Relaxed structures: LaYGa2O6

Hydrostatic pressure was applied to LaYGa2O6. The atoms and the lattice relaxed at each pressure.

LaYGa2O6 (P4/mmm), at 3 GPa, relaxed in PBE (VASP):
{"group": "P4/mmm", "cell": {"a": 5.457, "c": 3.85}, "sites": [["Ga", "2f", 0, 0.5, 0], ["La", "1b", 0, 0, 0.5], ["O", "2e", 0, 0.5, 0.5], ["O", "4j", 0.2552, 0.2552, 0], ["Y", "1d", 0.5, 0.5, 0.5]]}

LaYGa2O6 (P4/mmm), at 6 GPa, relaxed in PBE (VASP):
{"group": "P4/mmm", "cell": {"a": 5.429, "c": 3.83}, "sites": [["Ga", "2f", 0, 0.5, 0], ["La", "1b", 0, 0, 0.5], ["O", "2e", 0, 0.5, 0.5], ["O", "4j", 0.2554, 0.2554, 0], ["Y", "1d", 0.5, 0.5, 0.5]]}

LaYGa2O6 (P4/mmm), at 12 GPa, relaxed in PBE (VASP):
{"group": "P4/mmm", "cell": {"a": 5.38, "c": 3.795}, "sites": [["Ga", "2f", 0, 0.5, 0], ["La", "1b", 0, 0, 0.5], ["O", "2e", 0, 0.5, 0.5], ["O", "4j", 0.2556, 0.2556, 0], ["Y", "1d", 0.5, 0.5, 0.5]]}
